Relaxed structures: Ga5AlN4As2

One point defect at a time was put into Ga5AlN4As2: Ga vacancy (site 3 of 5); Ga vacancy (site 5 of 5); As vacancy (next to 2 Al and 2 Ga). The perfect cell has 36 atoms. Its lattice was held, and the atoms relaxed.

Ga5AlN4As2 (Cm), relaxed in r2SCAN+rVV10:
{"group": "Cm", "cell": {"a": 12.805, "b": 3.429, "c": 8.143, "beta": 105.59}, "sites": [["Al", "2a", 0.1858, 0.5, 0.9144], ["As", "2a", 0.3073, 0, 0.0249], ["As", "2a", 0.441, 0.5, 0.7271], ["Ga", "2a", 0.0773, 0, 0.586], ["Ga", "2a", 0.1138, 0, 0.2201], ["Ga", "2a", 0.265, 0.5, 0.5383], ["Ga", "2a", 0.3975, 0, 0.3169], ["Ga", "2a", 0.4576, 0, 0.9224], ["N", "2a", 0.0996, 0.5, 0.0817], ["N", "2a", 0.1553, 0.5, 0.6659], ["N", "2a", 0.2562, 0, 0.4043], ["N", "2a", 0.4936, 0.5, 0.348]]}

A neutral Ga vacancy (site 3 of 5) in Ga5AlN4As2 (Cm), 36-atom cell, relaxed in r2SCAN (doubtful: the result may have an error that comes from the set-up or the analysis):
35
Lattice="2.1744 0 -7.8609 -6.4233 -5.1588 0.0004 -6.4233 5.1588 0.0004" pbc="T T T"
Ga -3.898 3.439 -7.294
Ga -3.852 -3.301 -7.22
Al -0.434 -1.72 -7.199
Ga -3.852 -0.138 -7.22
Al -6.667 -3.385 -7.073
Al -6.667 -0.054 -7.073
As -10.463 0.001 -5.688
As -4.04 1.719 -5.688
As -4.546 -1.72 -5.502
N -7.017 0.258 -5.313
N -0.593 1.461 -5.314
N -7.021 3.439 -5.282
Ga 0.264 -0.064 -4.624
Ga -6.16 1.784 -4.623
Ga -2.326 -1.72 -4.293
Ga -8.538 -0.019 -4.242
Ga -2.115 1.739 -4.242
N -8.8 -1.72 -3.19
N -2.436 -0.004 -3.191
N -8.859 1.724 -3.191
N -12.014 -0.032 -2.75
N -5.591 1.751 -2.75
Ga -4.459 -3.41 -2.551
Ga -4.459 -0.029 -2.551
N -5.463 -1.72 -2.511
Ga -4.394 3.439 -2.546
Ga -7.298 -1.72 -1.805
Ga -0.994 0 -1.754
Ga -7.417 1.719 -1.753
N -7.5 -3.439 -0.622
N -7.5 0 -0.622
N -7.562 3.439 -0.634
As -10.321 -1.72 -0.213
As -3.907 0.12 -0.232
As -10.33 1.6 -0.232

A neutral Ga vacancy (site 3 of 5) in Ga5AlN4As2 (Cm), 36-atom cell, relaxed in PBEsol (doubtful: the result may have an error that comes from the set-up or the analysis):
35
Lattice="2.1706 0 -7.8958 -6.4429 -5.1034 -0.0081 -6.4429 5.1034 -0.0081" pbc="T T T"
Ga -3.827 -3.22 -7.305
Ga -3.827 -0.182 -7.305
Ga -3.928 3.402 -7.334
Al -0.456 -1.701 -7.244
Al -6.609 -3.303 -7.054
Al -6.609 -0.099 -7.054
As -10.526 0.035 -5.744
As -4.083 1.666 -5.735
As -4.646 -1.701 -5.532
N -7.051 0.217 -5.31
N -0.608 1.484 -5.302
N -7.075 3.402 -5.323
Ga 0.244 -0.058 -4.641
Ga -6.199 1.76 -4.649
Ga -2.35 -1.701 -4.312
Ga -8.6 -0.022 -4.276
Ga -2.157 1.723 -4.268
N -8.862 -1.701 -3.214
N -2.462 -0.006 -3.211
N -8.905 1.707 -3.22
N -12.062 -0.034 -2.782
N -5.619 1.735 -2.774
Ga -4.481 -3.381 -2.566
Ga -4.481 -0.021 -2.566
Ga -4.422 3.402 -2.573
N -5.479 -1.701 -2.525
Ga -7.328 -1.701 -1.836
Ga -1.005 0.003 -1.763
Ga -7.448 1.698 -1.771
N -7.589 3.402 -0.655
N -7.505 -3.387 -0.648
N -7.505 -0.015 -0.648
As -3.876 0.215 -0.251
As -10.319 1.487 -0.259
As -10.349 -1.701 -0.23

A neutral Ga vacancy (site 3 of 5) in Ga5AlN4As2 (Cm), 36-atom cell, relaxed in r2SCAN+rVV10 (doubtful: the result may have an error that comes from the set-up or the analysis):
35
Lattice="2.1774 0 -7.8464 -6.4024 -5.1437 0.0087 -6.4024 5.1437 0.0087" pbc="T T T"
Ga -3.877 3.429 -7.275
Ga -3.808 -3.288 -7.213
Al -0.432 -1.715 -7.19
Ga -3.808 -0.142 -7.213
Al -6.595 -3.35 -7.02
Al -6.595 -0.079 -7.02
As -10.435 0.005 -5.669
As -4.033 1.71 -5.678
As -4.548 -1.715 -5.506
N -6.99 0.244 -5.273
N -0.587 1.47 -5.282
N -7.008 3.429 -5.264
Ga 0.258 -0.066 -4.611
Ga -6.144 1.781 -4.602
Ga -2.324 -1.715 -4.278
Ga -8.518 -0.023 -4.219
Ga -2.116 1.737 -4.228
N -8.78 -1.715 -3.168
N -2.435 -0.006 -3.185
N -8.837 1.72 -3.177
N -11.973 -0.035 -2.725
N -5.571 1.749 -2.734
Ga -4.444 -3.403 -2.54
N -5.439 -1.715 -2.499
Ga -4.444 -0.026 -2.54
Ga -4.378 3.429 -2.535
Ga -7.271 -1.715 -1.796
Ga -0.991 0.001 -1.749
Ga -7.393 1.714 -1.741
N -7.466 -3.425 -0.621
N -7.466 -0.004 -0.621
N -7.541 3.429 -0.632
As -10.283 -1.715 -0.195
As -3.872 0.16 -0.227
As -10.274 1.554 -0.219

A neutral Ga vacancy (site 5 of 5) in Ga5AlN4As2 (Cm), 36-atom cell, relaxed in r2SCAN:
35
Lattice="2.1744 0 -7.8609 -6.4233 -5.1588 0.0004 -6.4233 5.1588 0.0004" pbc="T T T"
Ga -3.976 -3.345 -7.471
Ga -3.976 -0.094 -7.471
Al -0.335 -1.72 -7.163
Ga -3.85 3.439 -7.224
Al -6.855 0.05 -7.075
Al -0.432 1.67 -7.075
As -4.079 -1.72 -5.761
As -10.435 0.136 -5.706
As -4.012 1.583 -5.706
N -6.962 -3.425 -5.166
N -6.962 -0.014 -5.166
N -6.901 3.439 -5.242
Ga 0.324 0.022 -4.575
Ga -6.1 1.698 -4.575
Ga -6.116 -1.72 -4.526
Ga -2.187 -1.72 -4.247
Ga -8.639 -0.016 -4.147
Ga -2.215 1.736 -4.147
N -9.187 -1.72 -3.446
N -2.351 -0.021 -3.189
N -8.774 1.741 -3.188
N -5.234 -1.72 -2.872
N -12.011 0.011 -2.712
N -5.588 1.708 -2.713
Ga -4.337 -3.397 -2.562
Ga -4.337 -0.042 -2.562
Ga -4.474 3.439 -2.567
Ga -0.986 -0.028 -1.709
Ga -7.41 1.748 -1.709
N -7.511 3.439 -0.595
N -7.699 -3.792 -0.441
N -7.699 0.353 -0.441
As -10.293 -1.72 -0.247
As -3.964 -0.036 -0.228
As -10.388 1.756 -0.227

A neutral Ga vacancy (site 5 of 5) in Ga5AlN4As2 (Cm), 36-atom cell, relaxed in PBEsol:
35
Lattice="2.1706 0 -7.8958 -6.4429 -5.1034 -0.0081 -6.4429 5.1034 -0.0081" pbc="T T T"
Ga -3.997 -3.269 -7.564
Ga -3.997 -0.133 -7.564
Ga -3.872 3.402 -7.25
Al -0.323 -1.701 -7.182
Al -6.868 0.036 -7.092
Al -0.425 1.665 -7.084
As -4.104 -1.701 -5.773
As -10.477 0.191 -5.757
As -4.034 1.51 -5.749
N -6.923 3.402 -5.266
N -6.999 -3.382 -5.183
N -6.999 -0.021 -5.183
Ga 0.326 0.027 -4.59
Ga -6.117 1.674 -4.599
Ga -6.149 -1.701 -4.531
Ga -2.192 -1.701 -4.265
Ga -8.687 -0.015 -4.187
Ga -2.244 1.717 -4.179
N -9.246 -1.701 -3.484
N -2.359 -0.02 -3.2
N -8.802 1.721 -3.208
N -5.249 -1.701 -2.883
N -12.053 0.018 -2.737
N -5.61 1.683 -2.729
Ga -4.345 -3.373 -2.587
Ga -4.345 -0.029 -2.587
Ga -4.502 3.402 -2.594
Ga -0.995 -0.021 -1.716
Ga -7.438 1.722 -1.724
N -7.525 3.402 -0.606
N -7.737 -3.719 -0.469
N -7.737 0.317 -0.469
As -10.333 -1.701 -0.271
As -3.961 -0.028 -0.241
As -10.404 1.729 -0.249

A neutral Ga vacancy (site 5 of 5) in Ga5AlN4As2 (Cm), 36-atom cell, relaxed in r2SCAN+rVV10:
35
Lattice="2.1774 0 -7.8464 -6.4024 -5.1437 0.0087 -6.4024 5.1437 0.0087" pbc="T T T"
Ga -3.952 -3.32 -7.465
Ga -3.952 -0.109 -7.465
Ga -3.825 3.429 -7.198
Al -0.317 -1.715 -7.143
Al -0.415 1.67 -7.055
Al -6.817 0.045 -7.046
As -4.068 -1.715 -5.737
As -10.397 0.149 -5.686
As -3.994 1.565 -5.695
N -6.87 3.429 -5.217
N -6.936 -3.414 -5.141
N -6.936 -0.015 -5.141
Ga 0.328 0.023 -4.565
Ga -6.074 1.692 -4.556
Ga -6.102 -1.715 -4.495
Ga -2.176 -1.715 -4.236
Ga -8.608 -0.015 -4.124
Ga -2.206 1.73 -4.133
N -9.149 -1.715 -3.422
N -2.341 -0.023 -3.179
N -8.744 1.738 -3.171
N -5.221 -1.715 -2.844
N -11.965 0.013 -2.688
N -5.563 1.702 -2.697
Ga -4.319 -3.39 -2.551
Ga -4.319 -0.039 -2.551
Ga -4.453 3.429 -2.555
Ga -0.978 -0.028 -1.706
Ga -7.38 1.742 -1.697
N -7.483 3.429 -0.587
N -7.678 -3.768 -0.446
N -7.678 0.338 -0.446
As -10.259 -1.715 -0.233
As -3.944 -0.035 -0.22
As -10.347 1.75 -0.211

A neutral As vacancy (next to 2 Al and 2 Ga) in Ga5AlN4As2 (Cm), 36-atom cell, spin-polarized, relaxed in r2SCAN:
35
Lattice="2.1744 0 -7.8609 -6.4233 -5.1588 0.0004 -6.4233 5.1588 0.0004" pbc="T T T"
Ga -3.5 3.439 -7.773
Ga -3.888 -3.471 -7.272
Ga -3.888 0.031 -7.272
Al -0.388 -1.72 -7.229
Al -6.857 -3.066 -7.139
Al -6.857 -0.373 -7.139
As -10.426 -0.199 -5.839
As -4.003 1.919 -5.84
As -4.076 -1.72 -5.718
N -6.972 3.439 -5.254
N -6.958 -3.421 -5.159
N -6.958 -0.018 -5.159
Ga 0.319 -0.009 -4.653
Ga -6.105 1.728 -4.652
Ga -6.116 -1.72 -4.536
Ga -2.226 -1.72 -4.235
Ga -8.689 -0.016 -4.185
Ga -2.266 1.736 -4.185
N -2.465 0.001 -3.187
N -8.888 1.719 -3.186
N -8.936 -1.72 -3.028
N -12.032 0.025 -2.76
N -5.609 1.694 -2.761
N -5.56 -1.72 -2.669
Ga -4.435 -3.451 -2.434
Ga -4.435 0.012 -2.434
Ga -4.557 3.439 -2.252
Ga -1.047 0.025 -1.75
Ga -7.411 -1.72 -1.698
Ga -7.47 1.695 -1.75
N -7.533 3.439 -0.688
N -7.554 -3.419 -0.632
N -7.554 -0.02 -0.632
As -3.85 0.188 -0.134
As -10.273 1.531 -0.134

A neutral As vacancy (next to 2 Al and 2 Ga) in Ga5AlN4As2 (Cm), 36-atom cell, spin-polarized, relaxed in PBEsol:
35
Lattice="2.1706 0 -7.8958 -6.4429 -5.1034 -0.0081 -6.4429 5.1034 -0.0081" pbc="T T T"
Ga -3.464 3.402 -7.897
Ga -3.915 -3.455 -7.327
Al -0.385 -1.701 -7.255
Ga -3.915 0.053 -7.327
Al -6.88 -3.009 -7.165
Al -6.88 -0.393 -7.165
As -10.465 -0.265 -5.869
As -4.023 1.966 -5.861
As -4.111 -1.701 -5.749
N -7.009 3.402 -5.286
N -6.994 -3.391 -5.181
N -6.994 -0.012 -5.181
Ga 0.307 -0.006 -4.667
Ga -6.136 1.708 -4.675
Ga -6.145 -1.701 -4.55
Ga -2.25 -1.701 -4.266
Ga -8.722 -0.016 -4.21
Ga -2.279 1.717 -4.202
N -2.486 -0.003 -3.2
N -8.929 1.704 -3.208
N -8.966 -1.701 -3.046
N -12.067 0.02 -2.797
N -5.624 1.681 -2.789
N -5.584 -1.701 -2.681
Ga -4.457 -3.416 -2.45
Ga -4.457 0.013 -2.45
Ga -4.555 3.402 -2.31
Ga -1.057 0.017 -1.762
Ga -7.5 1.684 -1.77
Ga -7.438 -1.701 -1.707
N -7.548 3.402 -0.696
N -7.579 -3.4 -0.648
N -7.579 -0.003 -0.648
As -3.862 0.202 -0.141
As -10.305 1.499 -0.149

A neutral As vacancy (next to 2 Al and 2 Ga) in Ga5AlN4As2 (Cm), 36-atom cell, spin-polarized, relaxed in r2SCAN+rVV10:
35
Lattice="2.1774 0 -7.8464 -6.4024 -5.1437 0.0087 -6.4024 5.1437 0.0087" pbc="T T T"
Ga -3.46 3.429 -7.758
Ga -3.863 -3.458 -7.252
Ga -3.863 0.029 -7.252
Al -0.366 -1.715 -7.209
Al -6.827 -3.056 -7.114
Al -6.827 -0.373 -7.114
As -10.389 -0.203 -5.818
As -3.987 1.917 -5.826
As -4.062 -1.715 -5.698
N -6.945 3.429 -5.23
N -6.934 -3.411 -5.136
N -6.934 -0.018 -5.136
Ga 0.32 -0.008 -4.642
Ga -6.082 1.723 -4.634
Ga -6.096 -1.715 -4.514
Ga -2.216 -1.715 -4.221
Ga -8.662 -0.015 -4.164
Ga -2.259 1.73 -4.172
N -2.456 0 -3.176
N -8.858 1.715 -3.167
N -8.91 -1.715 -3.009
N -5.539 -1.715 -2.651
N -11.986 0.025 -2.737
N -5.584 1.689 -2.746
Ga -4.416 -3.44 -2.424
Ga -4.416 0.011 -2.424
Ga -4.529 3.429 -2.249
Ga -7.384 -1.715 -1.685
Ga -1.038 0.024 -1.745
Ga -7.44 1.69 -1.736
N -7.499 3.429 -0.68
N -7.531 -3.41 -0.625
N -7.531 -0.019 -0.625
As -3.834 0.185 -0.127
As -10.236 1.53 -0.119
